Tetragonal Ti2MoWCo6Pt6 from first principles

Ti2MoWCo6Pt6 was built from TiMoCo3Al3 (P-4m2; itself made from TiMoAl6 by substitution) by replacing Al by Pt, then replacing 50% of the Mo by W in an ordered pattern.

We optimised the atoms and lattice with plane-wave PBEsol in GPAW, keeping the symmetry. We then ran r2SCAN (VASP) on the result. For comparison we relaxed it with the machine-learned potential MACE-MPA-0.

Computing times, on virtual CPUs of a shared Intel Xeon server
Method | k-points | One run
PBEsol (GPAW) | 6×6×6 | 16 min on 8 CPUs
r2SCAN (VASP) | 6×6×6 | not given
TM (VASP) | 6×6×6 | not given
MACE-MPA-0 | n/a | under 1 s on 1 CPU
PBEsol+DMFT (w2dynamics) | 8×8×8 | not given
One run is the wall time to compute the 16-atom cell from scratch, at fixed geometry with those k-points, plus any analysis of its bands, orbitals and charges, which differs between methods. DMFT's k-points and times are for primitive cells, which can have fewer atoms, and one run covers its bands and all the iterations of its loop.

The density of states is a broadened average over interpolated bands, and can be 20% or more from the value at the Fermi level itself. The spins were started parallel, and another order may lie lower.

The crystal is tetragonal (I-42m). Its primitive cell in POSCAR format:
Ti2MoWCo6Pt6
1.0
3.7479 -3.7479 0
3.7479 3.7479 0
-3.7479 0 7.5825
Pt Ti Co W Mo
6 2 6 1 1
Direct
0 0.5 0
0.5 0 0
0.3804 0.8804 0.2608
0.8804 0.3804 0.2608
0.1196 0.1196 0.7392
0.6196 0.6196 0.7392
0.25 0.75 0.5
0.75 0.25 0.5
0.2499 0.2499 0.4997
0.7501 0.7501 0.5003
0.8713 0.8713 0.2435
0.3722 0.3722 0.2435
0.6278 0.1287 0.7565
0.1287 0.6278 0.7565
0 0 0
0.5 0.5 0

Property | PBEsol | MACE-MPA-0 | r2SCAN
Formation energy (eV/atom) | −0.314 | −0.281 | n/a
Spin moment per atom (μB) | 0.36 | n/a | 0.49
Volume per atom (Å³) | 13.31 | 13.89 | n/a
Bulk modulus (GPa) | n/a | 226 | n/a
Density of states within 0.4 eV of E_F (states/eV per atom) | 0.98 | n/a | 0.67

It has no band gap in PBEsol. Dynamical mean-field theory (PBEsol+DMFT in w2dynamics; U = 7.3 eV and J = 0.88 eV on Co d; U = 3.2 eV and J = 0.53 eV on Mo d; U = 3.7 eV and J = 0.57 eV on Ti d) describes the paramagnet at 600 K. Such results depend on U and J. The paramagnet is a metal whose quasiparticles are damped, so its mass enhancement is rough. It has a mass enhancement of 2.0 and unscreened d moments of up to 1.0 μB.

At 0 K, MACE-MPA-0 finds no imaginary vibration in a supercell of 64 atoms.